Tetragonal Ag7Cu from first principles

The starting structure is a calculated one from the Open Quantum Materials Database.

How was it computed?
Structure relaxed by PBEsol in our DFT code. Relaxed separately: the hybrid HSE06 (our DFT code) and the machine-learned potential SevenNet-l3i5.

Computing times, on virtual CPUs of a shared AMD EPYC server
Method | k-points | One run
PBEsol (our DFT code) | 9×9×9 | 43 s on 1 CPU
r2SCAN (our DFT code) | 9×9×9 | 44 s on 1 CPU
HSE06 (our DFT code) | 7×7×7 | 40 s on 8 CPUs
RPA@r2SCAN (VASP) | n/a | not given
SevenNet-l3i5 | n/a | under 1 s on 1 CPU
One run is the wall time to compute the 8-atom cell from scratch, at fixed geometry with those k-points, plus any analysis of its bands, orbitals and charges, which differs between methods. The RPA's time for a cell covers about twenty starts of its program, on the primitive cell and several k-meshes, which count as one run.

HSE06 tends to make a metal's bands too wide and its moments too large, so a GGA is often nearer to measurement. The density of states is a broadened average over interpolated bands, and can be 20% or more from the value at the Fermi level itself.

Where are the atoms?
The crystal is tetragonal (I4/mmm). Its primitive cell in JSON:
{"lattice_angstrom": [[0.0, -4.0218, 0.0], [-4.0218, 0.0, 0.0], [2.0109, -2.0109, -7.9281]], "species": ["Cu", "Ag", "Ag", "Ag", "Ag", "Ag", "Ag", "Ag"], "fractional": [[0.0, 0.0, 0.0], [0.5, 0.5, 0.0], [0.2502, 0.7498, 0.4996], [0.7498, 0.2502, 0.5004], [0.6209, 0.8791, 0.7581], [0.3791, 0.1209, 0.2419], [0.1209, 0.3791, 0.7581], [0.8791, 0.6209, 0.2419]]}

What is known of its stability?
At 0 K, PBEsol finds no imaginary vibration at the zone centre. In PBEsol it is unstable against its elements. The RPA's numerical error is about 5 meV per atom in a crystal with a clear gap and 15 in one without, or at times three times that, so it doesn't resolve smaller differences. In RPA@r2SCAN (VASP), at the PBEsol geometry and so with some strain energy, this crystal's formation energy from the elements is 0.036 eV/atom.

What does the calculation predict?
Property | PBEsol | HSE06 | SevenNet-l3i5
Formation energy (eV/atom) | 0.038 | 0.030 | 0.039
Volume per atom (Å³) | 16.03 | 17.06 | 17.35
Bulk modulus (GPa) | 123 | 91 | 98
Density of states at E_F (states/eV per atom) | 0.24 | 0.23 | n/a
Shear modulus (GPa) | 36 | 33 | 24

It has no band gap in PBEsol. It has none in HSE06 either. With 12×12×12 k-points in place of 9×9×9, PBEsol gives a density of states at E_F of 0.27 states/eV per atom.